Relaxed structures: MgSc2Zn

One point defect at a time was put into MgSc2Zn: Sc-on-Mg antisite; Zn-on-Sc antisite. The perfect cell has 32 atoms. Its lattice was held, and the atoms relaxed.

MgSc2Zn (P4/mmm), relaxed in r2SCAN+D3(BJ):
{"group": "P4/mmm", "cell": {"a": 3.364, "c": 7.23}, "sites": [["Mg", "1c", 0.5, 0.5, 0], ["Sc", "2g", 0, 0, 0.279], ["Zn", "1d", 0.5, 0.5, 0.5]]}

A neutral Sc-on-Mg antisite in MgSc2Zn (P4/mmm), 32-atom cell, relaxed in r2SCAN (doubtful: the result may have an error that comes from the set-up or the analysis):
{"group": "I4/mmm", "cell": {"a": 9.597, "c": 14.542}, "sites": [["Mg", "2b", 0, 0, 0.5], ["Mg", "4c", 0, 0.5, 0], ["Mg", "8h", 0.2482, 0.2482, 0], ["Sc", "2a", 0, 0, 0], ["Sc", "16n", 0, 0.2462, 0.3593], ["Sc", "16n", 0, 0.2518, 0.1403], ["Zn", "4d", 0, 0.5, 0.25], ["Zn", "4e", 0, 0, 0.2414], ["Zn", "8f", 0.25, 0.25, 0.25]]}

A neutral Sc-on-Mg antisite in MgSc2Zn (P4/mmm), 32-atom cell, relaxed in PBEsol (doubtful: the result may have an error that comes from the set-up or the analysis):
{"group": "I4/mmm", "cell": {"a": 9.375, "c": 14.864}, "sites": [["Mg", "2b", 0, 0, 0.5], ["Mg", "4c", 0, 0.5, 0], ["Mg", "8h", 0.2491, 0.2491, 0], ["Sc", "2a", 0, 0, 0], ["Sc", "16n", 0, 0.2475, 0.3568], ["Sc", "16n", 0, 0.2497, 0.1411], ["Zn", "4d", 0, 0.5, 0.25], ["Zn", "4e", 0, 0, 0.2442], ["Zn", "8f", 0.25, 0.25, 0.25]]}

A neutral Sc-on-Mg antisite in MgSc2Zn (P4/mmm), 32-atom cell, relaxed in r2SCAN+D3(BJ) (doubtful: the result may have an error that comes from the set-up or the analysis):
{"group": "I4/mmm", "cell": {"a": 9.515, "c": 14.461}, "sites": [["Mg", "2b", 0, 0, 0.5], ["Mg", "4c", 0, 0.5, 0], ["Mg", "8h", 0.2485, 0.2485, 0], ["Sc", "2a", 0, 0, 0], ["Sc", "16n", 0, 0.2461, 0.3597], ["Sc", "16n", 0, 0.2519, 0.1399], ["Zn", "4d", 0, 0.5, 0.25], ["Zn", "4e", 0, 0, 0.2416], ["Zn", "8f", 0.25, 0.25, 0.25]]}

A neutral Zn-on-Sc antisite in MgSc2Zn (P4/mmm), 32-atom cell, relaxed in r2SCAN:
{"group": "I4mm", "cell": {"a": 9.597, "c": 14.542}, "sites": [["Mg", "8d", 0, 0.2435, 0.0034], ["Mg", "8d", 0, 0.2491, 0.5015], ["Sc", "2a", 0, 0, 0.3552], ["Sc", "2a", 0, 0, 0.6389], ["Sc", "2a", 0, 0, 0.8578], ["Sc", "4b", 0, 0.5, 0.1385], ["Sc", "4b", 0, 0.5, 0.3583], ["Sc", "8c", 0.2455, 0.2455, 0.1418], ["Sc", "8c", 0.2479, 0.2479, 0.8617], ["Zn", "2a", 0, 0, 0.1401], ["Zn", "8d", 0, 0.2451, 0.2486], ["Zn", "8d", 0, 0.2482, 0.7467]]}

A neutral Zn-on-Sc antisite in MgSc2Zn (P4/mmm), 32-atom cell, relaxed in PBEsol:
{"group": "I4mm", "cell": {"a": 9.375, "c": 14.864}, "sites": [["Mg", "8d", 0, 0.2442, 0.0027], ["Mg", "8d", 0, 0.2511, 0.5014], ["Sc", "2a", 0, 0, 0.3562], ["Sc", "2a", 0, 0, 0.6402], ["Sc", "2a", 0, 0, 0.855], ["Sc", "4b", 0, 0.5, 0.1408], ["Sc", "4b", 0, 0.5, 0.3554], ["Sc", "8c", 0.2444, 0.2444, 0.1432], ["Sc", "8c", 0.2477, 0.2477, 0.8599], ["Zn", "2a", 0, 0, 0.1434], ["Zn", "8d", 0, 0.2439, 0.2493], ["Zn", "8d", 0, 0.248, 0.7467]]}

A neutral Zn-on-Sc antisite in MgSc2Zn (P4/mmm), 32-atom cell, relaxed in r2SCAN+D3(BJ):
{"group": "I4mm", "cell": {"a": 9.515, "c": 14.461}, "sites": [["Mg", "8d", 0, 0.2435, 0.0035], ["Mg", "8d", 0, 0.2496, 0.5016], ["Sc", "2a", 0, 0, 0.3565], ["Sc", "2a", 0, 0, 0.6382], ["Sc", "2a", 0, 0, 0.8584], ["Sc", "4b", 0, 0.5, 0.1385], ["Sc", "4b", 0, 0.5, 0.3585], ["Sc", "8c", 0.2454, 0.2454, 0.1413], ["Sc", "8c", 0.2479, 0.2479, 0.8621], ["Zn", "2a", 0, 0, 0.139], ["Zn", "8d", 0, 0.2442, 0.2484], ["Zn", "8d", 0, 0.2477, 0.7466]]}
